Orthorhombic MgRuSn from first principles

MgRuSn was modelled from MgRuGa (Pmmm) by replacing Ga by Sn.

Method
r2SCAN: meta-GGA DFT (our DFT code), gave the structure
HSE06: hybrid DFT (our DFT code), relaxed for itself
PBEsol: plane-wave DFT (our DFT code), relaxed for itself
PET-OMat-S: machine-learned potential, relaxed for itself

Computing times, on virtual CPUs of a shared AMD EPYC server
Method | k-points | One run
r2SCAN (our DFT code) | 13×10×8 | 31 s on 1 CPU
r2SCAN (VASP) | 13×10×8 | not given
PBEsol (our DFT code) | 13×10×8 | 26 s on 1 CPU
r2SCAN+SOC (VASP) | 13×10×8 | not given
SCAN (VASP) | 13×10×8 | not given
HSE06 (our DFT code) | 11×8×7 | 25 s on 4 CPUs
HISS (our DFT code) | 11×8×7 | 30 s on 4 CPUs
PET-OMat-S | n/a | under 1 s on 1 CPU
PBEsol+DMFT (w2dynamics) | 16×12×10 | not given
One run is the wall time to compute the 3-atom cell from scratch, at fixed geometry with those k-points, plus any analysis of its bands, orbitals and charges, which differs between methods. DMFT's k-points and times are for primitive cells, which can have fewer atoms, and one run covers its bands and all the iterations of its loop.

The Fermi velocity is from interpolated bands, which at times puts it 10 to 20% too low. HSE06 tends to make a metal's bands too wide and its moments too large, so a GGA is often nearer to measurement. The density of states is a broadened average over interpolated bands, and can be 20% or more from the value at the Fermi level itself.

Structure
The crystal is orthorhombic (Pmmm). Its primitive cell in extended XYZ format, in Å:
3
Lattice="0 0 3.0404 -4.3703 0 0 0 -4.6005 0" pbc="T T T"
Mg 0 0 0
Sn -2.185 -2.3 0
Ru 0 -2.3 1.52

Properties
Property | r2SCAN | HSE06 | PBEsol | PET-OMat-S
Formation energy (eV/atom) | −0.153 | −0.230 | −0.133 | −0.138
Volume per atom (Å³) | 20.38 | 20.17 | 20.16 | 20.78
Bulk modulus (GPa) | n/a | 104 | 101 | 91
Density of states at E_F (states/eV per atom) | 0.43 | 0.35 | 0.47 | n/a
Shear modulus (GPa) | n/a | 57 | 55 | 52
Debye temperature from elasticity (K) | n/a | 355 | 348 | 341
Highest phonon at Γ (cm⁻¹) | 294 | 292 | 299 | 292
Mean Fermi velocity (10⁵ m/s) | 7.0 | 8.4 | 6.4 | n/a

It has no band gap in r2SCAN. It has none in HSE06 or HISS either. r2SCAN-L in the program VASP has no result, as it failed a test of convergence. Dynamical mean-field theory (PBEsol+DMFT in w2dynamics; U = 4.7 eV and J = 0.62 eV on Ru d) describes the paramagnet at 600 K. Such results depend on U and J. The paramagnet is a Fermi liquid. It has a mass enhancement of 1.1 and no large unscreened d moment.

Stability
At 0 K, r2SCAN finds no imaginary vibration at the zone centre.